Relaxed structures: PtPdAgSb

In PtPdAgSb, every Pd atom was replaced by Li, Cu or Zn. Each began in the structure of PtPdAgSb, and the atoms and the lattice relaxed within its symmetry.

PtPdAgSb (F-43m), relaxed in PBEsol (our DFT code):
{"group": "F-43m", "cell": {"a": 6.456}, "sites": [["Ag", "4c", 0.25, 0.25, 0.25], ["Pd", "4a", 0, 0, 0], ["Pt", "4b", 0, 0, 0.5], ["Sb", "4d", 0.25, 0.25, 0.75]]}

PtPdAgSb (F-43m), relaxed in AM05 (VASP):
{"group": "F-43m", "cell": {"a": 6.442}, "sites": [["Ag", "4c", 0.25, 0.25, 0.25], ["Pd", "4a", 0, 0, 0], ["Pt", "4b", 0, 0, 0.5], ["Sb", "4d", 0.25, 0.25, 0.75]]}

PtPdAgSb (F-43m), relaxed in vdW-DF3-opt2 (Quantum ESPRESSO):
{"group": "F-43m", "cell": {"a": 6.518}, "sites": [["Ag", "4c", 0.25, 0.25, 0.25], ["Pd", "4a", 0, 0, 0], ["Pt", "4b", 0, 0, 0.5], ["Sb", "4d", 0.25, 0.25, 0.75]]}

PtPdAgSb (F-43m), relaxed in HSE06 (our DFT code):
{"group": "F-43m", "cell": {"a": 6.5}, "sites": [["Ag", "4c", 0.25, 0.25, 0.25], ["Pd", "4a", 0, 0, 0], ["Pt", "4b", 0, 0, 0.5], ["Sb", "4d", 0.25, 0.25, 0.75]]}

PtPdAgSb (F-43m), relaxed in HISS+SOC (our DFT code):
{"group": "F-43m", "cell": {"a": 6.475}, "sites": [["Ag", "4c", 0.25, 0.25, 0.25], ["Pd", "4a", 0, 0, 0], ["Pt", "4b", 0, 0, 0.5], ["Sb", "4d", 0.25, 0.25, 0.75]]}

PtLiAgSb (F-43m), unstable to distortion according to a learned potential, relaxed in PBEsol (our DFT code):
{"group": "F-43m", "cell": {"a": 6.444}, "sites": [["Ag", "4c", 0.25, 0.25, 0.25], ["Li", "4a", 0, 0, 0], ["Pt", "4b", 0, 0, 0.5], ["Sb", "4d", 0.25, 0.25, 0.75]]}

PtLiAgSb (F-43m), unstable to distortion according to a learned potential, relaxed in AM05 (VASP):
{"group": "F-43m", "cell": {"a": 6.434}, "sites": [["Ag", "4c", 0.25, 0.25, 0.25], ["Li", "4a", 0, 0, 0], ["Pt", "4b", 0, 0, 0.5], ["Sb", "4d", 0.25, 0.25, 0.75]]}

PtLiAgSb (F-43m), unstable to distortion according to a learned potential, relaxed in vdW-DF3-opt2 (Quantum ESPRESSO):
{"group": "F-43m", "cell": {"a": 6.504}, "sites": [["Ag", "4c", 0.25, 0.25, 0.25], ["Li", "4a", 0, 0, 0], ["Pt", "4b", 0, 0, 0.5], ["Sb", "4d", 0.25, 0.25, 0.75]]}

PtLiAgSb (F-43m), unstable to distortion according to a learned potential, relaxed in HSE06 (our DFT code):
{"group": "F-43m", "cell": {"a": 6.484}, "sites": [["Ag", "4c", 0.25, 0.25, 0.25], ["Li", "4a", 0, 0, 0], ["Pt", "4b", 0, 0, 0.5], ["Sb", "4d", 0.25, 0.25, 0.75]]}

PtLiAgSb (F-43m), unstable to distortion according to a learned potential, relaxed in HISS+SOC (our DFT code):
{"group": "F-43m", "cell": {"a": 6.46}, "sites": [["Ag", "4c", 0.25, 0.25, 0.25], ["Li", "4a", 0, 0, 0], ["Pt", "4b", 0, 0, 0.5], ["Sb", "4d", 0.25, 0.25, 0.75]]}

PtCuAgSb (F-43m), unstable to distortion according to a learned potential, relaxed in PBEsol (our DFT code):
{"group": "F-43m", "cell": {"a": 6.423}, "sites": [["Ag", "4c", 0.25, 0.25, 0.25], ["Cu", "4a", 0, 0, 0], ["Pt", "4b", 0, 0, 0.5], ["Sb", "4d", 0.25, 0.25, 0.75]]}

PtCuAgSb (F-43m), unstable to distortion according to a learned potential, relaxed in AM05 (VASP):
{"group": "F-43m", "cell": {"a": 6.412}, "sites": [["Ag", "4c", 0.25, 0.25, 0.25], ["Cu", "4a", 0, 0, 0], ["Pt", "4b", 0, 0, 0.5], ["Sb", "4d", 0.25, 0.25, 0.75]]}

PtCuAgSb (F-43m), unstable to distortion according to a learned potential, relaxed in vdW-DF3-opt2 (Quantum ESPRESSO):
{"group": "F-43m", "cell": {"a": 6.481}, "sites": [["Ag", "4c", 0.25, 0.25, 0.25], ["Cu", "4a", 0, 0, 0], ["Pt", "4b", 0, 0, 0.5], ["Sb", "4d", 0.25, 0.25, 0.75]]}

PtCuAgSb (F-43m), unstable to distortion according to a learned potential, relaxed in HSE06 (our DFT code):
{"group": "F-43m", "cell": {"a": 6.474}, "sites": [["Ag", "4c", 0.25, 0.25, 0.25], ["Cu", "4a", 0, 0, 0], ["Pt", "4b", 0, 0, 0.5], ["Sb", "4d", 0.25, 0.25, 0.75]]}

PtCuAgSb (F-43m), unstable to distortion according to a learned potential, relaxed in HISS+SOC (our DFT code):
{"group": "F-43m", "cell": {"a": 6.452}, "sites": [["Ag", "4c", 0.25, 0.25, 0.25], ["Cu", "4a", 0, 0, 0], ["Pt", "4b", 0, 0, 0.5], ["Sb", "4d", 0.25, 0.25, 0.75]]}

PtZnAgSb (F-43m), unstable to distortion according to a learned potential, relaxed in PBEsol (our DFT code):
{"group": "F-43m", "cell": {"a": 6.538}, "sites": [["Ag", "4c", 0.25, 0.25, 0.25], ["Pt", "4b", 0, 0, 0.5], ["Sb", "4d", 0.25, 0.25, 0.75], ["Zn", "4a", 0, 0, 0]]}

PtZnAgSb (F-43m), unstable to distortion according to a learned potential, relaxed in AM05 (VASP):
{"group": "F-43m", "cell": {"a": 6.527}, "sites": [["Ag", "4c", 0.25, 0.25, 0.25], ["Pt", "4b", 0, 0, 0.5], ["Sb", "4d", 0.25, 0.25, 0.75], ["Zn", "4a", 0, 0, 0]]}

PtZnAgSb (F-43m), unstable to distortion according to a learned potential, relaxed in vdW-DF3-opt2 (Quantum ESPRESSO):
{"group": "F-43m", "cell": {"a": 6.602}, "sites": [["Ag", "4c", 0.25, 0.25, 0.25], ["Pt", "4b", 0, 0, 0.5], ["Sb", "4d", 0.25, 0.25, 0.75], ["Zn", "4a", 0, 0, 0]]}

PtZnAgSb (F-43m), unstable to distortion according to a learned potential, relaxed in HSE06 (our DFT code):
{"group": "F-43m", "cell": {"a": 6.6}, "sites": [["Ag", "4c", 0.25, 0.25, 0.25], ["Pt", "4b", 0, 0, 0.5], ["Sb", "4d", 0.25, 0.25, 0.75], ["Zn", "4a", 0, 0, 0]]}

PtZnAgSb (F-43m), unstable to distortion according to a learned potential, relaxed in HISS+SOC (our DFT code):
{"group": "F-43m", "cell": {"a": 6.574}, "sites": [["Ag", "4c", 0.25, 0.25, 0.25], ["Pt", "4b", 0, 0, 0.5], ["Sb", "4d", 0.25, 0.25, 0.75], ["Zn", "4a", 0, 0, 0]]}

PtLiAgSb (F-43m), held on the lattice of PtPdAgSb, relaxed in r2SCAN (our DFT code):
{"group": "F-43m", "cell": {"a": 6.509}, "sites": [["Ag", "4c", 0.25, 0.25, 0.25], ["Li", "4a", 0, 0, 0], ["Pt", "4b", 0, 0, 0.5], ["Sb", "4d", 0.25, 0.25, 0.75]]}

PtLiAgSb (F-43m), held on the lattice of PtPdAgSb, relaxed in PBEsol (our DFT code):
{"group": "F-43m", "cell": {"a": 6.456}, "sites": [["Ag", "4c", 0.25, 0.25, 0.25], ["Li", "4a", 0, 0, 0], ["Pt", "4b", 0, 0, 0.5], ["Sb", "4d", 0.25, 0.25, 0.75]]}

PtLiAgSb (F-43m), held on the lattice of PtPdAgSb, relaxed in AM05 (VASP):
{"group": "F-43m", "cell": {"a": 6.442}, "sites": [["Ag", "4c", 0.25, 0.25, 0.25], ["Li", "4a", 0, 0, 0], ["Pt", "4b", 0, 0, 0.5], ["Sb", "4d", 0.25, 0.25, 0.75]]}

PtLiAgSb (F-43m), held on the lattice of PtPdAgSb, relaxed in vdW-DF3-opt2 (Quantum ESPRESSO):
{"group": "F-43m", "cell": {"a": 6.518}, "sites": [["Ag", "4c", 0.25, 0.25, 0.25], ["Li", "4a", 0, 0, 0], ["Pt", "4b", 0, 0, 0.5], ["Sb", "4d", 0.25, 0.25, 0.75]]}

PtLiAgSb (F-43m), held on the lattice of PtPdAgSb, relaxed in HSE06 (our DFT code):
{"group": "F-43m", "cell": {"a": 6.5}, "sites": [["Ag", "4c", 0.25, 0.25, 0.25], ["Li", "4a", 0, 0, 0], ["Pt", "4b", 0, 0, 0.5], ["Sb", "4d", 0.25, 0.25, 0.75]]}

PtLiAgSb (F-43m), held on the lattice of PtPdAgSb, relaxed in HISS+SOC (our DFT code):
{"group": "F-43m", "cell": {"a": 6.475}, "sites": [["Ag", "4c", 0.25, 0.25, 0.25], ["Li", "4a", 0, 0, 0], ["Pt", "4b", 0, 0, 0.5], ["Sb", "4d", 0.25, 0.25, 0.75]]}
